Relaxed structures: CdSnO2

In CdSnO2, every O atom was replaced by S or Se. Each began in the structure of CdSnO2, and the atoms and the lattice relaxed within its symmetry.

CdSnS2 (P4/nmm), unstable to distortion according to a learned potential, relaxed in rev-vdW-DF2 (VASP):
{"group": "P4/nmm", "origin": 2, "cell": {"a": 4.97, "c": 7.824}, "sites": [["Cd", "2c", 0.25, 0.25, 0.8691], ["S", "4f", 0.25, 0.75, 0.231], ["Sn", "2c", 0.25, 0.25, 0.3904]]}

CdSnS2 (P4/nmm), unstable to distortion according to a learned potential, relaxed in LDA (CP2K):
{"group": "P4/nmm", "origin": 2, "cell": {"a": 4.865, "c": 7.52}, "sites": [["Cd", "2c", 0.25, 0.25, 0.8869], ["S", "4f", 0.25, 0.75, 0.229], ["Sn", "2c", 0.25, 0.25, 0.3948]]}

CdSnSe2 (P4/nmm), unstable to distortion according to a learned potential, relaxed in rev-vdW-DF2 (VASP):
{"group": "P4/nmm", "origin": 2, "cell": {"a": 5.216, "c": 7.895}, "sites": [["Cd", "2c", 0.25, 0.25, 0.8685], ["Se", "4f", 0.25, 0.75, 0.2358], ["Sn", "2c", 0.25, 0.25, 0.4022]]}

CdSnSe2 (P4/nmm), unstable to distortion according to a learned potential, relaxed in LDA (CP2K):
{"group": "P4/nmm", "origin": 2, "cell": {"a": 5.118, "c": 7.672}, "sites": [["Cd", "2c", 0.25, 0.25, 0.8728], ["Se", "4f", 0.25, 0.75, 0.234], ["Sn", "2c", 0.25, 0.25, 0.4023]]}
